Relaxed structures: HfMoP2

A uniaxial stress strained HfMoP2 along [100]. Positive strain is tensile. Indices refer to the conventional cell of the ordered crystal (Imm2). On the tetragonal axes of the simpler crystal in which Mo and Hf aren't told apart, [100] is of the type <100>. The atoms and the rest of the lattice relaxed, so that the only stress is the imposed one.

HfMoP2 (Imm2), -1.2% uniaxial strain along [100], relaxed in PBE (GPAW):
{"group": "Imm2", "cell": {"a": 3.226, "b": 3.442, "c": 11.637}, "sites": [["Hf", "2a", 0, 0, 0.4982], ["Mo", "2b", 0, 0.5, 0.7484], ["P", "2a", 0, 0, 0.0903], ["P", "2b", 0, 0.5, 0.3284]]}

HfMoP2 (Imm2), -2.4% uniaxial strain along [100], relaxed in PBE (GPAW):
{"group": "Imm2", "cell": {"a": 3.186, "b": 3.456, "c": 11.682}, "sites": [["Hf", "2a", 0, 0, 0.4974], ["Mo", "2b", 0, 0.5, 0.7488], ["P", "2a", 0, 0, 0.0904], ["P", "2b", 0, 0.5, 0.3286]]}

HfMoP2 (Imm2), -3.6% uniaxial strain along [100], relaxed in PBE (GPAW):
{"group": "Imm2", "cell": {"a": 3.147, "b": 3.47, "c": 11.727}, "sites": [["Hf", "2a", 0, 0, 0.4967], ["Mo", "2b", 0, 0.5, 0.7492], ["P", "2a", 0, 0, 0.0906], ["P", "2b", 0, 0.5, 0.3289]]}

HfMoP2 (Imm2), -3.6% uniaxial strain along [100], other dimensions held, relaxed in PBE (GPAW):
{"group": "Imm2", "cell": {"a": 3.147, "b": 3.428, "c": 11.593}, "sites": [["Hf", "2a", 0, 0, 0.4972], ["Mo", "2b", 0, 0.5, 0.749], ["P", "2a", 0, 0, 0.0903], ["P", "2b", 0, 0.5, 0.3288]]}
